Crystal record: MgCdPb2O6 (R3)

This crystal was modelled from MgCdSn2O6 (R3; itself made from CdSnO3 by substitution) by replacing Sn by Pb.

GPAW relaxed the cell in PBE, with GPAW's PBE PAW data sets, plane waves to 800 eV, Gaussian smearing of 0.1 eV. That geometry also served for the hybrid HSE06 (VASP) and r2SCAN (VASP). A copy was also relaxed with the machine-learned potential PET-MAD-S 1.6.

Computing times, on virtual CPUs of a shared server
Method | k-points | One run
PBE (GPAW) | 7×7×7 | 3.2 min on 8 CPUs
r2SCAN (VASP) | 7×7×7 | not given
HSE06 (VASP) | 4×4×4 | not given
PET-MAD-S 1.6 | n/a | under 1 s on 1 CPU
One run is the wall time to compute the 10-atom cell from scratch, at fixed geometry with those k-points, plus any analysis of its bands, orbitals and charges, which differs between methods.

Spin-orbit coupling is left out of the properties listed below, though the crystal holds Pb.

The crystal is trigonal (R3). Its primitive cell in extended XYZ format, in Å:
10
Lattice="2.8131 1.6241 4.9205 -2.8131 1.6241 4.9205 0 -3.2483 4.9205" pbc="T T T"
O 1.213 -1.749 6.116
O -0.808 -1.712 8.563
O 1.887 0.156 8.563
O -2.121 -0.176 6.116
O 0.908 1.925 6.116
O -1.079 1.556 8.563
Mg 0 0 9.518
Cd 0 0 5.423
Pb 0 0 2.17
Pb 0 0 12.659

Mg has 6 O at 2.12 to 2.21 Å; Cd has 6 O at 2.24 to 2.49 Å; Pb has 6 O at 2.16 to 2.28 Å.

At 0 K, PET-MAD-S 1.6 finds no imaginary vibration in a supercell of 80 atoms.

Property | Method and value
Band gap (eV) | PBE gives 0.34, HSE06 gives 1.54, r2SCAN gives 0.69
Formation energy (eV/atom) | PBE gives −1.260
Volume per atom (Å³) | PBE gives 13.49, PET-MAD-S 1.6 gives 13.09
Bulk modulus (GPa) | PET-MAD-S 1.6 gives 131
Harmonic-mean electron mass (m_e) | r2SCAN gives 0.162
Harmonic-mean hole mass (m_e) | r2SCAN gives 2.46

In PBE the gap is indirect; the valence edge is mainly O p; the conduction edge is mainly Pb s, O p and O s. In VASP, PBE gives a band gap of 0.25 eV.